Relaxed structures: SrAlGeH

In SrAlGeH, every Sr atom was replaced by Ba or Pb. Each began in the structure of SrAlGeH, and the atoms and the lattice relaxed within its symmetry.

SrAlGeH (P3m1), relaxed in RPBE (GPAW):
{"group": "P3m1", "cell": {"a": 4.311, "c": 5.097}, "sites": [["Al", "1a", 0, 0, 0.456], ["Ge", "1c", "2/3", "1/3", 0.5623], ["H", "1a", 0, 0, 0.1113], ["Sr", "1b", "1/3", "2/3", 0.9996]]}

BaAlGeH (P3m1), relaxed in RPBE (GPAW):
{"group": "P3m1", "cell": {"a": 4.419, "c": 5.351}, "sites": [["Al", "1a", 0, 0, 0.456], ["Ba", "1b", "1/3", "2/3", 0.9971], ["Ge", "1c", "2/3", "1/3", 0.5469], ["H", "1a", 0, 0, 0.1291]]}

PbAlGeH (P3m1), relaxed in RPBE (GPAW):
{"group": "P3m1", "cell": {"a": 4.285, "c": 5.059}, "sites": [["Al", "1a", 0, 0, 0.4513], ["Ge", "1c", "2/3", "1/3", 0.5893], ["H", "1a", 0, 0, 0.1119], ["Pb", "1b", "1/3", "2/3", 0.9767]]}

PbAlGeH (P3m1), relaxed in PBE (CP2K):
{"group": "P3m1", "cell": {"a": 4.268, "c": 4.939}, "sites": [["Al", "1a", 0, 0, 0.4518], ["Ge", "1c", "2/3", "1/3", 0.5867], ["H", "1a", 0, 0, 0.1046], ["Pb", "1b", "1/3", "2/3", 0.9861]]}

BaAlGeH (P3m1), held on the lattice of SrAlGeH, relaxed in PBEsol (VASP):
{"group": "P3m1", "cell": {"a": 4.232, "c": 4.84}, "sites": [["Al", "1a", 0, 0, 0.4683], ["Ba", "1b", "1/3", "2/3", 0.0049], ["Ge", "1c", "2/3", "1/3", 0.5457], ["H", "1a", 0, 0, 0.1103]]}

BaAlGeH (P3m1), held on the lattice of SrAlGeH, relaxed in RPBE (GPAW):
{"group": "P3m1", "cell": {"a": 4.311, "c": 5.096}, "sites": [["Al", "1a", 0, 0, 0.461], ["Ba", "1b", "1/3", "2/3", 0.0008], ["Ge", "1c", "2/3", "1/3", 0.5465], ["H", "1a", 0, 0, 0.1209]]}

BaAlGeH (P3m1), held on the lattice of SrAlGeH, relaxed in PBE (CP2K):
{"group": "P3m1", "cell": {"a": 4.276, "c": 5.002}, "sites": [["Al", "1a", 0, 0, 0.4627], ["Ba", "1b", "1/3", "2/3", 0.0019], ["Ge", "1c", "2/3", "1/3", 0.5463], ["H", "1a", 0, 0, 0.1183]]}
